Relaxed structures: TaRhNi4

One point defect at a time was put into TaRhNi4: Ni vacancy; Ta-on-Ni antisite. The perfect cell has 24 atoms. Its lattice was held, and the atoms relaxed.

A neutral Ni vacancy in TaRhNi4 (F-43m), 24-atom cell, relaxed in r2SCAN:
{"group": "R3m", "cell": {"a": 9.315, "c": 11.409}, "sites": [["Ni", "9b", 0.0003, 0.5001, 0.6242], ["Ni", "9b", 0.083, 0.1661, 0.7825], ["Ni", "9b", 0.1646, 0.0823, 0.4677], ["Ni", "18c", 0.0834, 0.4157, 0.7915], ["Rh", "3a", 0, 0, 0.2519], ["Rh", "9b", 0.1675, 0.3349, 0.5834], ["Ta", "3a", 0, 0, 0.9986], ["Ta", "9b", 0.0042, 0.5021, 0.0009]]}

A neutral Ni vacancy in TaRhNi4 (F-43m), 24-atom cell, relaxed in PBEsol:
{"group": "R3m", "cell": {"a": 9.288, "c": 11.376}, "sites": [["Ni", "9b", 0.0001, 0.5001, 0.6242], ["Ni", "9b", 0.083, 0.166, 0.782], ["Ni", "9b", 0.1646, 0.0823, 0.4685], ["Ni", "18c", 0.0834, 0.4157, 0.7915], ["Rh", "3a", 0, 0, 0.252], ["Rh", "9b", 0.1679, 0.3358, 0.5831], ["Ta", "3a", 0, 0, 0.9983], ["Ta", "9b", 0.0045, 0.5023, 0.0009]]}

A neutral Ta-on-Ni antisite in TaRhNi4 (F-43m), 24-atom cell, relaxed in r2SCAN:
{"group": "R3m", "cell": {"a": 9.315, "c": 11.409}, "sites": [["Ni", "9b", 0.0042, 0.5021, 0.6241], ["Ni", "9b", 0.0846, 0.1692, 0.793], ["Ni", "9b", 0.1703, 0.0851, 0.4562], ["Ni", "18c", 0.085, 0.417, 0.7918], ["Rh", "3a", 0, 0, 0.2517], ["Rh", "9b", 0.0019, 0.501, 0.2492], ["Ta", "3a", 0, 0, 0.0015], ["Ta", "3a", 0, 0, 0.6241], ["Ta", "9b", 0.019, 0.5095, 0.0014]]}

A neutral Ta-on-Ni antisite in TaRhNi4 (F-43m), 24-atom cell, relaxed in PBEsol:
{"group": "R3m", "cell": {"a": 9.288, "c": 11.376}, "sites": [["Ni", "9b", 0.004, 0.502, 0.6242], ["Ni", "9b", 0.0846, 0.1691, 0.7934], ["Ni", "9b", 0.17, 0.085, 0.4559], ["Ni", "18c", 0.0847, 0.4169, 0.7918], ["Rh", "3a", 0, 0, 0.2512], ["Rh", "9b", 0.002, 0.501, 0.2493], ["Ta", "3a", 0, 0, 0.0016], ["Ta", "3a", 0, 0, 0.6242], ["Ta", "9b", 0.0185, 0.5092, 0.0012]]}
